Crystal record: Zr3Se (I-4)

The starting structure is a calculated one from the Alexandria database (agm003296522).

How was it computed?
The geometry is from r2SCAN (our DFT code, 500 eV cutoff) under symmetry constraints. Single-point runs followed with the hybrid HSE06 (our DFT code). Values from PBEsol (our DFT code) follow a separate relaxation.

Computing times, on virtual CPUs of a shared AMD EPYC server
Method | k-points | One run
r2SCAN (our DFT code) | 7×7×7 | 2.4 min on 4 CPUs
r2SCAN (VASP) | 7×7×7 | not given
PBEsol (our DFT code) | 7×7×7 | 2.3 min on 2 CPUs
rMS-RPBEl (VASP) | 7×7×7 | not given
r2SCAN+D3(BJ) (our DFT code) | 7×7×7 | 2 min on 2 CPUs
HSE06 (our DFT code) | 7×7×7 | 2.9 min on 16 CPUs
One run is the wall time to compute the 16-atom cell from scratch, at fixed geometry with those k-points, plus any analysis of its bands, orbitals and charges, which differs between methods.

HSE06 tends to make a metal's bands too wide and its moments too large, so a GGA is often nearer to measurement. The density of states is a broadened average over interpolated bands, and can be 20% or more from the value at the Fermi level itself.

Where are the atoms?
The crystal is tetragonal (I-4). Its primitive cell in extended XYZ format, in Å:
16
Lattice="-5.5512 5.5512 2.6965 5.5512 -5.5512 2.6965 5.5512 5.5512 -2.6965" pbc="T T T"
Se 2.323 0.424 1.483
Se -0.424 2.323 3.91
Se 3.228 5.127 -1.213
Se 5.976 3.228 1.213
Zr 1.526 0.25 4.163
Zr -0.25 1.526 1.23
Zr 4.025 5.301 1.466
Zr 5.801 4.025 -1.466
Zr 6.707 0.937 -0.131
Zr 4.615 1.156 2.827
Zr -1.156 4.615 2.566
Zr 0.937 4.395 0.131
Zr 2.41 7.559 -0.013
Zr 3.544 2.41 0.013
Zr 3.141 -2.007 2.683
Zr 2.007 3.141 2.71

What does the calculation predict?
Property | Method and value
Formation energy (eV/atom) | r2SCAN gives −0.788, PBEsol gives −0.776
Volume per atom (Å³) | r2SCAN gives 20.77, PBEsol gives 20.03
Density of states within 0.4 eV of E_F (states/eV per atom) | r2SCAN gives 0.74, HSE06 gives 0.58, PBEsol gives 0.82

It has no band gap in r2SCAN, and the states at the Fermi level are mainly Zr d. It has none in HSE06 either.

What is known of its stability?
At 0 K, the machine-learned potential PET-OMat-S finds no imaginary vibration at the zone centre.